Relaxed structures: LuNiPb

Hydrostatic pressure was applied to LuNiPb. The atoms and the lattice relaxed at each pressure.

LuNiPb (P63mc), relaxed in r2SCAN (VASP):
{"group": "P6_3mc", "cell": {"a": 4.481, "c": 7.094}, "sites": [["Lu", "2a", 0, 0, 0.4974], ["Ni", "2b", "1/3", "2/3", 0.171], ["Pb", "2b", "1/3", "2/3", 0.7629]]}

LuNiPb (P63mc), relaxed in PBEsol (GPAW):
{"group": "P6_3mc", "cell": {"a": 4.457, "c": 6.933}, "sites": [["Lu", "2a", 0, 0, 0.4947], ["Ni", "2b", "1/3", "2/3", 0.1766], ["Pb", "2b", "1/3", "2/3", 0.76]]}

LuNiPb (P63mc), at 2 GPa, relaxed in r2SCAN (VASP):
{"group": "P6_3mc", "cell": {"a": 4.463, "c": 6.99}, "sites": [["Lu", "2a", 0, 0, 0.496], ["Ni", "2b", "1/3", "2/3", 0.1739], ["Pb", "2b", "1/3", "2/3", 0.7614]]}

LuNiPb (P63mc), at 2 GPa, relaxed in PBEsol (GPAW):
{"group": "P6_3mc", "cell": {"a": 4.44, "c": 6.838}, "sites": [["Lu", "2a", 0, 0, 0.4931], ["Ni", "2b", "1/3", "2/3", 0.1798], ["Pb", "2b", "1/3", "2/3", 0.7584]]}

LuNiPb (P63mc), at 4 GPa, relaxed in r2SCAN (VASP):
{"group": "P6_3mc", "cell": {"a": 4.444, "c": 6.913}, "sites": [["Lu", "2a", 0, 0, 0.4951], ["Ni", "2b", "1/3", "2/3", 0.1759], ["Pb", "2b", "1/3", "2/3", 0.7603]]}

LuNiPb (P63mc), at 4 GPa, relaxed in PBEsol (GPAW):
{"group": "P6_3mc", "cell": {"a": 4.423, "c": 6.751}, "sites": [["Lu", "2a", 0, 0, 0.4917], ["Ni", "2b", "1/3", "2/3", 0.1827], ["Pb", "2b", "1/3", "2/3", 0.7569]]}

LuNiPb (P63mc), at 8 GPa, relaxed in r2SCAN (VASP):
{"group": "P6_3mc", "cell": {"a": 4.415, "c": 6.742}, "sites": [["Lu", "2a", 0, 0, 0.4917], ["Ni", "2b", "1/3", "2/3", 0.1824], ["Pb", "2b", "1/3", "2/3", 0.7572]]}

LuNiPb (P63mc), at 8 GPa, relaxed in PBEsol (GPAW):
{"group": "P6_3mc", "cell": {"a": 4.401, "c": 6.573}, "sites": [["Lu", "2a", 0, 0, 0.4885], ["Ni", "2b", "1/3", "2/3", 0.1904], ["Pb", "2b", "1/3", "2/3", 0.7524]]}
